Tetragonal In3Ga2Sb5 from first principles

In3Ga2Sb5 was built from In3Ga2P5 (I-4m2; itself made from InP by substitution) by replacing P by Sb.

Structure relaxed by r2SCAN in a DFT program. Also run on that structure: the hybrid HSE06. Relaxed separately: PBEsol.

Computing times, on virtual CPUs of a shared AMD EPYC server
Method | k-points | One run
r2SCAN | 6×6×6 | 1.8 min on 1 CPU
PBEsol | 6×6×6 | 68 s on 1 CPU
HSE06 | 3×3×3 | 88 s on 2 CPUs
r2SCANh | 3×3×3 | 76 s on 2 CPUs
One run is the wall time to compute the 10-atom cell from scratch, at fixed geometry with those k-points, plus any analysis of its bands, orbitals and charges, which differs between methods.

Spin-orbit coupling is left out of the properties listed below, though the crystal holds Sb. For the thermal conductivity, force constants were fitted to randomly displaced supercells, with k-meshes of their own, for the phonons' Boltzmann equation with three-phonon, four-phonon and isotope scattering. The crystal is perfect, ordered and at its 0 K volume, and conduction and scattering by electrons are left out. With r2SCAN or PBEsol, half of about 90 measured crystals came within a fifth and nine in ten within a factor of 2, not counting the softest and most anharmonic, for which no value is given. Where a gap was too narrow for Born charges, long-range dipole forces are left out, which in tests changed a value by up to about 10%. A random alloy can conduct several times less than an ordered one, and tens of times less if its masses differ widely. A learned potential lacks long-range dipole forces, and is typically 10 to 25% from DFT.

Tetragonal, I-4m2 (No. 119), with a = 4.515 Å, c = 31.997 Å
Sb 4f (0, 1/2, 0.1447), 2d (1/2, 0, 1/4), 4f (1/2, 0, 0.0527)
Ga 4e (0, 0, 0.4013)
In 2a (0, 0, 0), 4e (0, 0, 0.1975)

Band gap (eV): r2SCAN gives 0.00, HSE06 gives 0.32, PBEsol gives 0.00
Formation energy (eV/atom): r2SCAN gives −0.220, PBEsol gives −0.076
Volume per atom (Å³): r2SCAN gives 32.61, PBEsol gives 32.14
Mean lattice thermal conductivity at 300 K (W/(m K)): r2SCAN gives 11.6, PBEsol gives 8.9

It has no band gap in r2SCAN.

At 0 K, r2SCAN finds no imaginary vibration at the zone centre.